Relaxed structures: YAu2Al2

Films of YAu2Al2 with (100) faces were cut to different thicknesses. Each has the bulk's composition, and bare surfaces. Indices refer to the conventional cell of the ordered crystal (I4/mmm). The in-plane lattice was held at the bulk's, and all atoms relaxed.

YAu2Al2 (I4/mmm), relaxed in r2SCAN+D3(BJ):
{"group": "I4/mmm", "cell": {"a": 4.091, "c": 11.553}, "sites": [["Al", "4d", 0, 0.5, 0.25], ["Au", "4e", 0, 0, 0.3826], ["Y", "2a", 0, 0, 0]]}

The (100) surface of YAu2Al2 (I4/mmm), 4.1 Å film, relaxed in r2SCAN:
10
Lattice="4.1201 0 0 0 11.5703 0 0 0 15.0402" pbc="T T F"
Al 0 3.093 6.327
Al 0 8.478 6.327
Au 2.06 1.485 6.458
Au 2.06 10.085 6.458
Y 2.06 5.785 6.928
Y 0 0 8.113
Au 0 4.3 8.582
Au 0 7.271 8.582
Al 2.06 2.692 8.714
Al 2.06 8.878 8.714

The (100) surface of YAu2Al2 (I4/mmm), 4.1 Å film, relaxed in PBEsol:
10
Lattice="4.0807 0 0 0 11.6069 0 0 0 15.0402" pbc="T T F"
Al 0 3.082 6.361
Al 0 8.525 6.361
Au 2.04 1.454 6.452
Au 2.04 10.152 6.452
Y 2.04 5.803 6.969
Y 0 0 8.072
Au 0 4.349 8.589
Au 0 7.258 8.589
Al 2.04 2.721 8.68
Al 2.04 8.886 8.68

The (100) surface of YAu2Al2 (I4/mmm), 4.1 Å film, relaxed in r2SCAN+D3(BJ):
10
Lattice="4.0937 0 0 0 11.5387 0 0 0 15.0402" pbc="T T F"
Al 0 3.099 6.314
Al 0 8.44 6.314
Au 2.047 1.483 6.456
Au 2.047 10.056 6.456
Y 2.047 5.769 6.902
Y 0 0 8.138
Au 0 4.287 8.584
Au 0 7.252 8.584
Al 2.047 2.671 8.726
Al 2.047 8.868 8.726

The (100) surface of YAu2Al2 (I4/mmm), 6.1 Å film, relaxed in r2SCAN:
15
Lattice="4.1201 0 0 0 11.5703 0 0 0 17.0805" pbc="T T F"
Al 0 2.879 6.474
Al 0 8.691 6.474
Au 2.06 1.373 6.602
Au 2.06 10.198 6.602
Y 2.06 5.785 6.791
Y 0 0 8.54
Al 2.06 2.962 8.54
Au 0 4.422 8.54
Au 0 7.148 8.54
Al 2.06 8.608 8.54
Y 2.06 5.785 10.289
Au 2.06 1.373 10.478
Au 2.06 10.198 10.478
Al 0 2.879 10.606
Al 0 8.691 10.606

The (100) surface of YAu2Al2 (I4/mmm), 6.1 Å film, relaxed in PBEsol:
15
Lattice="4.0807 0 0 0 11.6069 0 0 0 17.0805" pbc="T T F"
Al 0 2.883 6.483
Al 0 8.724 6.483
Au 2.04 1.355 6.613
Au 2.04 10.252 6.613
Y 2.04 5.803 6.806
Y 0 0 8.54
Al 2.04 2.96 8.54
Au 0 4.451 8.54
Au 0 7.156 8.54
Al 2.04 8.647 8.54
Y 2.04 5.803 10.274
Au 2.04 1.355 10.468
Au 2.04 10.252 10.468
Al 0 2.883 10.597
Al 0 8.724 10.597

The (100) surface of YAu2Al2 (I4/mmm), 6.1 Å film, relaxed in r2SCAN+D3(BJ):
15
Lattice="4.0937 0 0 0 11.5387 0 0 0 17.0805" pbc="T T F"
Al 0 2.896 6.449
Al 0 8.643 6.449
Au 2.047 1.372 6.594
Au 2.047 10.167 6.594
Y 2.047 5.769 6.768
Y 0 0 8.54
Al 2.047 2.946 8.54
Au 0 4.411 8.54
Au 0 7.128 8.54
Al 2.047 8.592 8.54
Y 2.047 5.769 10.312
Au 2.047 1.372 10.487
Au 2.047 10.167 10.487
Al 0 2.896 10.632
Al 0 8.643 10.632

The (100) surface of YAu2Al2 (I4/mmm), 8.2 Å film, relaxed in r2SCAN:
20
Lattice="4.1201 0 0 0 11.5703 0 0 0 19.1207" pbc="T T F"
Al 0 2.891 6.412
Al 0 8.68 6.412
Au 2.06 1.409 6.569
Au 2.06 10.161 6.569
Y 2.06 5.785 6.863
Y 0 0 8.467
Au 0 4.414 8.508
Au 0 7.157 8.508
Al 2.06 2.914 8.582
Al 2.06 8.657 8.582
Al 0 2.872 10.539
Al 0 8.699 10.539
Au 2.06 1.372 10.613
Au 2.06 10.199 10.613
Y 2.06 5.785 10.654
Y 0 0 12.258
Au 0 4.376 12.551
Au 0 7.194 12.551
Al 2.06 2.894 12.709
Al 2.06 8.676 12.709

The (100) surface of YAu2Al2 (I4/mmm), 8.2 Å film, relaxed in PBEsol:
20
Lattice="4.0807 0 0 0 11.6069 0 0 0 19.1207" pbc="T T F"
Al 0 2.913 6.434
Al 0 8.694 6.434
Au 2.04 1.391 6.589
Au 2.04 10.216 6.589
Y 2.04 5.803 6.888
Y 0 0 8.462
Au 0 4.446 8.535
Au 0 7.161 8.535
Al 2.04 2.925 8.577
Al 2.04 8.682 8.577
Al 0 2.878 10.544
Al 0 8.729 10.544
Au 2.04 1.357 10.586
Au 2.04 10.25 10.586
Y 2.04 5.803 10.659
Y 0 0 12.233
Au 0 4.413 12.532
Au 0 7.194 12.532
Al 2.04 2.891 12.686
Al 2.04 8.716 12.686

The (100) surface of YAu2Al2 (I4/mmm), 8.2 Å film, relaxed in r2SCAN+D3(BJ):
20
Lattice="4.0937 0 0 0 11.5387 0 0 0 19.1207" pbc="T T F"
Al 0 2.904 6.4
Al 0 8.635 6.4
Au 2.047 1.406 6.562
Au 2.047 10.133 6.562
Y 2.047 5.769 6.841
Y 0 0 8.467
Au 0 4.404 8.515
Au 0 7.135 8.515
Al 2.047 2.9 8.579
Al 2.047 8.639 8.579
Al 0 2.87 10.542
Al 0 8.669 10.542
Au 2.047 1.365 10.606
Au 2.047 10.174 10.606
Y 2.047 5.769 10.653
Y 0 0 12.28
Au 0 4.363 12.559
Au 0 7.175 12.559
Al 2.047 2.865 12.721
Al 2.047 8.673 12.721

The (100) surface of YAu2Al2 (I4/mmm), 10.2 Å film, relaxed in r2SCAN:
25
Lattice="4.1201 0 0 0 11.5703 0 0 0 21.1609" pbc="T T F"
Al 0 2.924 6.357
Al 0 8.646 6.357
Au 2.06 1.414 6.526
Au 2.06 10.156 6.526
Y 2.06 5.785 6.768
Y 0 0 8.52
Au 0 4.41 8.493
Au 0 7.161 8.493
Al 2.06 2.886 8.563
Al 2.06 8.685 8.563
Au 2.06 1.352 10.58
Al 0 2.903 10.58
Y 2.06 5.785 10.58
Al 0 8.668 10.58
Au 2.06 10.218 10.58
Y 0 0 12.641
Al 2.06 2.886 12.598
Al 2.06 8.685 12.598
Au 0 4.41 12.668
Au 0 7.161 12.668
Y 2.06 5.785 14.392
Au 2.06 1.414 14.635
Au 2.06 10.156 14.635
Al 0 2.924 14.804
Al 0 8.646 14.804

The (100) surface of YAu2Al2 (I4/mmm), 10.2 Å film, relaxed in PBEsol:
25
Lattice="4.0807 0 0 0 11.6069 0 0 0 21.1609" pbc="T T F"
Al 0 2.942 6.377
Al 0 8.665 6.377
Au 2.04 1.396 6.559
Au 2.04 10.211 6.559
Y 2.04 5.803 6.797
Y 0 0 8.525
Au 0 4.44 8.514
Au 0 7.167 8.514
Al 2.04 2.894 8.572
Al 2.04 8.713 8.572
Au 2.04 1.34 10.58
Al 0 2.907 10.58
Y 2.04 5.803 10.58
Al 0 8.699 10.58
Au 2.04 10.267 10.58
Y 0 0 12.636
Al 2.04 2.894 12.589
Au 0 4.44 12.647
Au 0 7.167 12.647
Al 2.04 8.713 12.589
Y 2.04 5.803 14.364
Au 2.04 1.396 14.602
Au 2.04 10.211 14.602
Al 0 2.942 14.783
Al 0 8.665 14.783

The (100) surface of YAu2Al2 (I4/mmm), 10.2 Å film, relaxed in r2SCAN+D3(BJ):
25
Lattice="4.0937 0 0 0 11.5387 0 0 0 21.1609" pbc="T T F"
Al 0 2.937 6.352
Al 0 8.602 6.352
Au 2.047 1.41 6.527
Au 2.047 10.129 6.527
Y 2.047 5.769 6.755
Y 0 0 8.524
Au 0 4.4 8.504
Au 0 7.139 8.504
Al 2.047 2.871 8.564
Al 2.047 8.667 8.564
Au 2.047 1.346 10.58
Al 0 2.894 10.58
Y 2.047 5.769 10.58
Al 0 8.645 10.58
Au 2.047 10.193 10.58
Y 0 0 12.637
Al 2.047 2.871 12.597
Al 2.047 8.667 12.597
Au 0 4.4 12.657
Au 0 7.139 12.657
Y 2.047 5.769 14.406
Au 2.047 1.41 14.634
Au 2.047 10.129 14.634
Al 0 2.937 14.809
Al 0 8.602 14.809
